Relaxed structures: CaPt2Ga2

Films of CaPt2Ga2 with (100) faces were cut to different thicknesses. Each has the bulk's composition, and bare surfaces. The in-plane lattice was held at the bulk's, and all atoms relaxed.

CaPt2Ga2 (P4/nmm), relaxed in PBEsol:
{"group": "P4/nmm", "origin": 2, "cell": {"a": 4.094, "c": 10.898}, "sites": [["Ca", "2c", 0.25, 0.25, 0.7512], ["Ga", "2b", 0.25, 0.75, 0.5], ["Ga", "2c", 0.25, 0.25, 0.1346], ["Pt", "2a", 0.25, 0.75, 0], ["Pt", "2c", 0.25, 0.25, 0.3625]]}

CaPt2Ga2 (P4/nmm), relaxed in r2SCAN+rVV10:
{"group": "P4/nmm", "origin": 2, "cell": {"a": 4.112, "c": 10.843}, "sites": [["Ca", "2c", 0.25, 0.25, 0.7511], ["Ga", "2b", 0.25, 0.75, 0.5], ["Ga", "2c", 0.25, 0.25, 0.1339], ["Pt", "2a", 0.25, 0.75, 0], ["Pt", "2c", 0.25, 0.25, 0.363]]}

The (100) surface of CaPt2Ga2 (P4/nmm), 4.1 Å film, relaxed in r2SCAN:
10
Lattice="4.1332 0 0 0 10.8605 0 0 0 15.0472" pbc="T T F"
Ga 0 1.31 6.151
Pt 2.067 0.052 6.591
Ca 0 8.598 6.606
Ga 2.067 5.094 6.696
Pt 0 3.736 6.809
Pt 2.067 7.125 8.239
Ca 2.067 2.263 8.441
Ga 0 5.766 8.351
Pt 0 10.809 8.456
Ga 2.067 9.55 8.896

The (100) surface of CaPt2Ga2 (P4/nmm), 4.1 Å film, relaxed in PBEsol:
10
Lattice="4.0944 0 0 0 10.8979 0 0 0 15.0472" pbc="T T F"
Ga 0 1.332 6.149
Pt 2.047 0.05 6.6
Ca 0 8.649 6.604
Ga 2.047 5.101 6.695
Pt 0 3.733 6.848
Pt 2.047 7.165 8.199
Ca 2.047 2.249 8.443
Ga 0 5.797 8.352
Pt 0 10.848 8.447
Ga 2.047 9.566 8.898

The (100) surface of CaPt2Ga2 (P4/nmm), 4.1 Å film, relaxed in r2SCAN+rVV10:
10
Lattice="4.1116 0 0 0 10.8425 0 0 0 15.0472" pbc="T T F"
Ga 0 1.31 6.145
Pt 2.056 0.047 6.595
Ca 0 8.581 6.597
Ga 2.056 5.09 6.693
Pt 0 3.726 6.809
Pt 2.056 7.117 8.238
Ca 2.056 2.261 8.45
Ga 0 5.752 8.354
Pt 0 10.796 8.452
Ga 2.056 9.533 8.902

The (100) surface of CaPt2Ga2 (P4/nmm), 6.1 Å film, relaxed in r2SCAN:
15
Lattice="4.1332 0 0 0 10.8605 0 0 0 17.0944" pbc="T T F"
Ga 0 1.386 6.167
Ga 2.067 5.329 6.531
Pt 0 3.888 6.553
Ca 0 8.303 6.628
Pt 2.067 0.172 6.656
Ca 2.067 2.615 8.547
Ga 0 5.396 8.547
Pt 2.067 6.945 8.547
Ga 2.067 9.416 8.547
Pt 0 10.76 8.547
Pt 2.067 0.172 10.438
Pt 0 3.888 10.541
Ca 0 8.303 10.467
Ga 2.067 5.329 10.563
Ga 0 1.386 10.927

The (100) surface of CaPt2Ga2 (P4/nmm), 6.1 Å film, relaxed in PBEsol:
15
Lattice="4.0944 0 0 0 10.8979 0 0 0 17.0944" pbc="T T F"
Ga 0 1.402 6.192
Ga 2.047 5.34 6.539
Pt 0 3.891 6.573
Ca 0 8.356 6.643
Pt 2.047 0.159 6.673
Ca 2.047 2.622 8.547
Ga 0 5.422 8.547
Pt 2.047 6.97 8.547
Ga 2.047 9.429 8.547
Pt 0 10.802 8.547
Pt 2.047 0.159 10.421
Pt 0 3.891 10.522
Ca 0 8.356 10.452
Ga 2.047 5.34 10.555
Ga 0 1.402 10.902

The (100) surface of CaPt2Ga2 (P4/nmm), 6.1 Å film, relaxed in r2SCAN+rVV10:
15
Lattice="4.1116 0 0 0 10.8425 0 0 0 17.0944" pbc="T T F"
Ga 0 1.383 6.169
Ga 2.056 5.324 6.535
Pt 0 3.876 6.56
Ca 0 8.302 6.615
Pt 2.056 0.162 6.659
Ca 2.056 2.611 8.547
Ga 0 5.386 8.547
Pt 2.056 6.933 8.547
Ga 2.056 9.396 8.547
Pt 0 10.752 8.547
Pt 2.056 0.162 10.435
Pt 0 3.876 10.535
Ca 0 8.302 10.479
Ga 2.056 5.324 10.56
Ga 0 1.383 10.925

The (100) surface of CaPt2Ga2 (P4/nmm), 8.2 Å film, relaxed in r2SCAN:
20
Lattice="4.1332 0 0 0 10.8605 0 0 0 19.1415" pbc="T T F"
Ga 0 1.408 6.183
Ga 2.067 5.329 6.41
Pt 0 3.919 6.503
Ca 0 8.327 6.62
Pt 2.067 0.191 6.705
Pt 2.067 6.901 8.441
Ca 2.067 2.697 8.45
Ga 0 5.379 8.552
Ga 2.067 9.383 8.601
Pt 0 10.782 8.555
Ga 0 1.477 10.541
Pt 2.067 0.078 10.587
Ga 2.067 5.482 10.59
Pt 0 3.96 10.7
Ca 0 8.163 10.691
Pt 0 10.67 12.436
Ca 2.067 2.533 12.521
Pt 2.067 6.941 12.639
Ga 0 5.531 12.731
Ga 2.067 9.452 12.958

The (100) surface of CaPt2Ga2 (P4/nmm), 8.2 Å film, relaxed in PBEsol:
20
Lattice="4.0944 0 0 0 10.8979 0 0 0 19.1415" pbc="T T F"
Ga 0 1.388 6.212
Ga 2.047 5.316 6.431
Pt 0 3.887 6.529
Ca 0 8.405 6.639
Pt 2.047 0.139 6.732
Pt 2.047 6.914 8.436
Ca 2.047 2.698 8.452
Ga 0 5.387 8.548
Ga 2.047 9.382 8.632
Pt 0 10.812 8.573
Ga 0 1.515 10.51
Pt 2.047 0.086 10.569
Ga 2.047 5.511 10.593
Pt 0 3.984 10.705
Ca 0 8.2 10.69
Pt 0 10.759 12.409
Ca 2.047 2.493 12.503
Pt 2.047 7.011 12.613
Ga 0 5.582 12.71
Ga 2.047 9.51 12.929

The (100) surface of CaPt2Ga2 (P4/nmm), 8.2 Å film, relaxed in r2SCAN+rVV10:
20
Lattice="4.1116 0 0 0 10.8425 0 0 0 19.1415" pbc="T T F"
Ga 0 1.399 6.189
Ga 2.056 5.322 6.416
Pt 0 3.903 6.512
Ca 0 8.328 6.61
Pt 2.056 0.175 6.714
Pt 2.056 6.887 8.445
Ca 2.056 2.692 8.455
Ga 0 5.367 8.552
Ga 2.056 9.359 8.608
Pt 0 10.766 8.562
Ga 0 1.484 10.534
Pt 2.056 0.077 10.579
Ga 2.056 5.476 10.589
Pt 0 3.955 10.697
Ca 0 8.151 10.687
Pt 0 10.668 12.427
Ca 2.056 2.515 12.531
Pt 2.056 6.94 12.629
Ga 0 5.521 12.725
Ga 2.056 9.443 12.953
